Relaxed structures: TiN

Biaxial strain was applied to TiN in the (001) plane. Positive strain is tensile. The atoms and the rest of the lattice relaxed, so that the only stress is the imposed one.

TiN (Fm-3m), relaxed in r2SCAN+D3(BJ) (our DFT code):
{"group": "Fm-3m", "cell": {"a": 4.214}, "sites": [["N", "4b", 0, 0, 0.5], ["Ti", "4a", 0, 0, 0]]}

TiN (Fm-3m), +0.5% biaxial strain in the (001) plane, relaxed in r2SCAN (our DFT code):
{"group": "I4/mmm", "cell": {"a": 3.008, "c": 4.224}, "sites": [["N", "2b", 0, 0, 0.5], ["Ti", "2a", 0, 0, 0]]}

TiN (Fm-3m), +0.5% biaxial strain in the (001) plane, relaxed in PBEsol (our DFT code):
{"group": "I4/mmm", "cell": {"a": 2.987, "c": 4.196}, "sites": [["N", "2b", 0, 0, 0.5], ["Ti", "2a", 0, 0, 0]]}

TiN (Fm-3m), +0.5% biaxial strain in the (001) plane, relaxed in optPBE-vdW (VASP):
{"group": "I4/mmm", "cell": {"a": 3.028, "c": 4.253}, "sites": [["N", "2b", 0, 0, 0.5], ["Ti", "2a", 0, 0, 0]]}

TiN (Fm-3m), +0.5% biaxial strain in the (001) plane, relaxed in LDA (VASP):
{"group": "I4/mmm", "cell": {"a": 2.968, "c": 4.169}, "sites": [["N", "2b", 0, 0, 0.5], ["Ti", "2a", 0, 0, 0]]}

TiN (Fm-3m), +0.5% biaxial strain in the (001) plane, relaxed in r2SCAN+D3(BJ) (our DFT code):
{"group": "I4/mmm", "cell": {"a": 2.995, "c": 4.206}, "sites": [["N", "2b", 0, 0, 0.5], ["Ti", "2a", 0, 0, 0]]}

TiN (Fm-3m), +1% biaxial strain in the (001) plane, relaxed in r2SCAN (our DFT code):
{"group": "I4/mmm", "cell": {"a": 3.023, "c": 4.216}, "sites": [["N", "2b", 0, 0, 0.5], ["Ti", "2a", 0, 0, 0]]}

TiN (Fm-3m), +1% biaxial strain in the (001) plane, relaxed in optPBE-vdW (VASP):
{"group": "I4/mmm", "cell": {"a": 3.043, "c": 4.244}, "sites": [["N", "2b", 0, 0, 0.5], ["Ti", "2a", 0, 0, 0]]}

TiN (Fm-3m), +1% biaxial strain in the (001) plane, relaxed in LDA (VASP):
{"group": "I4/mmm", "cell": {"a": 2.982, "c": 4.161}, "sites": [["N", "2b", 0, 0, 0.5], ["Ti", "2a", 0, 0, 0]]}

TiN (Fm-3m), +1% biaxial strain in the (001) plane, relaxed in r2SCAN+D3(BJ) (our DFT code):
{"group": "I4/mmm", "cell": {"a": 3.01, "c": 4.198}, "sites": [["N", "2b", 0, 0, 0.5], ["Ti", "2a", 0, 0, 0]]}

TiN (Fm-3m), +1.5% biaxial strain in the (001) plane, relaxed in r2SCAN (our DFT code):
{"group": "I4/mmm", "cell": {"a": 3.038, "c": 4.207}, "sites": [["N", "2b", 0, 0, 0.5], ["Ti", "2a", 0, 0, 0]]}

TiN (Fm-3m), +1.5% biaxial strain in the (001) plane, relaxed in optPBE-vdW (VASP):
{"group": "I4/mmm", "cell": {"a": 3.058, "c": 4.236}, "sites": [["N", "2b", 0, 0, 0.5], ["Ti", "2a", 0, 0, 0]]}

TiN (Fm-3m), +1.5% biaxial strain in the (001) plane, relaxed in LDA (VASP):
{"group": "I4/mmm", "cell": {"a": 2.997, "c": 4.154}, "sites": [["N", "2b", 0, 0, 0.5], ["Ti", "2a", 0, 0, 0]]}

TiN (Fm-3m), +1.5% biaxial strain in the (001) plane, relaxed in r2SCAN+D3(BJ) (our DFT code):
{"group": "I4/mmm", "cell": {"a": 3.025, "c": 4.19}, "sites": [["N", "2b", 0, 0, 0.5], ["Ti", "2a", 0, 0, 0]]}

TiN (Fm-3m), +1.5% biaxial strain in the (001) plane, other dimensions held, relaxed in r2SCAN (our DFT code):
{"group": "I4/mmm", "cell": {"a": 3.038, "c": 4.233}, "sites": [["N", "2b", 0, 0, 0.5], ["Ti", "2a", 0, 0, 0]]}

TiN (Fm-3m), +1.5% biaxial strain in the (001) plane, other dimensions held, relaxed in optPBE-vdW (VASP):
{"group": "I4/mmm", "cell": {"a": 3.058, "c": 4.261}, "sites": [["N", "2b", 0, 0, 0.5], ["Ti", "2a", 0, 0, 0]]}

TiN (Fm-3m), +1.5% biaxial strain in the (001) plane, other dimensions held, relaxed in LDA (VASP):
{"group": "I4/mmm", "cell": {"a": 2.997, "c": 4.176}, "sites": [["N", "2b", 0, 0, 0.5], ["Ti", "2a", 0, 0, 0]]}

TiN (Fm-3m), +1.5% biaxial strain in the (001) plane, other dimensions held, relaxed in r2SCAN+D3(BJ) (our DFT code):
{"group": "I4/mmm", "cell": {"a": 3.025, "c": 4.214}, "sites": [["N", "2b", 0, 0, 0.5], ["Ti", "2a", 0, 0, 0]]}
